Relaxed structures: SnPt2S4Se2

In SnPt2S4Se2, every Sn atom was replaced by Ge, Zr or W. Each began in the structure of SnPt2S4Se2, and the atoms and the lattice relaxed within its symmetry.

SnPt2S4Se2 (P3m1), relaxed in r2SCAN+rVV10 (VASP):
{"group": "P3m1", "cell": {"a": 3.642, "c": 16.495}, "sites": [["Pt", "1a", 0, 0, 0.6733], ["Pt", "1a", 0, 0, 0.9888], ["S", "1b", "1/3", "2/3", 0.0608], ["S", "1b", "1/3", "2/3", 0.4281], ["S", "1c", "2/3", "1/3", 0.6002], ["S", "1c", "2/3", "1/3", 0.9175], ["Se", "1b", "1/3", "2/3", 0.7535], ["Se", "1c", "2/3", "1/3", 0.2394], ["Sn", "1a", 0, 0, 0.3385]]}

GePt2S4Se2 (P3m1), relaxed in rev-vdW-DF2 (VASP):
{"group": "P3m1", "cell": {"a": 3.607, "c": 15.766}, "sites": [["Ge", "1a", 0, 0, 0.341], ["Pt", "1a", 0, 0, 0.6665], ["Pt", "1a", 0, 0, 0.9924], ["S", "1b", "1/3", "2/3", 0.0698], ["S", "1b", "1/3", "2/3", 0.4276], ["S", "1c", "2/3", "1/3", 0.5885], ["S", "1c", "2/3", "1/3", 0.9159], ["Se", "1b", "1/3", "2/3", 0.7534], ["Se", "1c", "2/3", "1/3", 0.2449]]}

ZrPt2S4Se2 (P3m1), relaxed in rev-vdW-DF2 (VASP):
{"group": "P3m1", "cell": {"a": 3.647, "c": 16.007}, "sites": [["Pt", "1a", 0, 0, 0.6751], ["Pt", "1a", 0, 0, 0.9893], ["S", "1b", "1/3", "2/3", 0.064], ["S", "1b", "1/3", "2/3", 0.4277], ["S", "1c", "2/3", "1/3", 0.5991], ["S", "1c", "2/3", "1/3", 0.9152], ["Se", "1b", "1/3", "2/3", 0.7586], ["Se", "1c", "2/3", "1/3", 0.2331], ["Zr", "1a", 0, 0, 0.3379]]}

WPt2S4Se2 (P3m1), unstable to distortion according to a learned potential, relaxed in rev-vdW-DF2 (VASP):
{"group": "P3m1", "cell": {"a": 3.519, "c": 16.451}, "sites": [["Pt", "1a", 0, 0, 0.6622], ["Pt", "1a", 0, 0, 0.9983], ["S", "1b", "1/3", "2/3", 0.0751], ["S", "1b", "1/3", "2/3", 0.425], ["S", "1c", "2/3", "1/3", 0.5846], ["S", "1c", "2/3", "1/3", 0.9216], ["Se", "1b", "1/3", "2/3", 0.7492], ["Se", "1c", "2/3", "1/3", 0.2428], ["W", "1a", 0, 0, 0.3411]]}

GePt2S4Se2 (P3m1), held on the lattice of SnPt2S4Se2, relaxed in r2SCAN+rVV10 (VASP):
{"group": "P3m1", "cell": {"a": 3.641, "c": 16.503}, "sites": [["Ge", "1a", 0, 0, 0.3399], ["Pt", "1a", 0, 0, 0.6669], ["Pt", "1a", 0, 0, 0.9934], ["S", "1b", "1/3", "2/3", 0.0654], ["S", "1b", "1/3", "2/3", 0.4209], ["S", "1c", "2/3", "1/3", 0.5938], ["S", "1c", "2/3", "1/3", 0.9217], ["Se", "1b", "1/3", "2/3", 0.7476], ["Se", "1c", "2/3", "1/3", 0.2503]]}

GePt2S4Se2 (P3m1), held on the lattice of SnPt2S4Se2, relaxed in rev-vdW-DF2 (VASP):
{"group": "P3m1", "cell": {"a": 3.674, "c": 15.895}, "sites": [["Ge", "1a", 0, 0, 0.3417], ["Pt", "1a", 0, 0, 0.6673], ["Pt", "1a", 0, 0, 0.991], ["S", "1b", "1/3", "2/3", 0.0659], ["S", "1b", "1/3", "2/3", 0.4272], ["S", "1c", "2/3", "1/3", 0.5916], ["S", "1c", "2/3", "1/3", 0.9169], ["Se", "1b", "1/3", "2/3", 0.7511], ["Se", "1c", "2/3", "1/3", 0.2472]]}
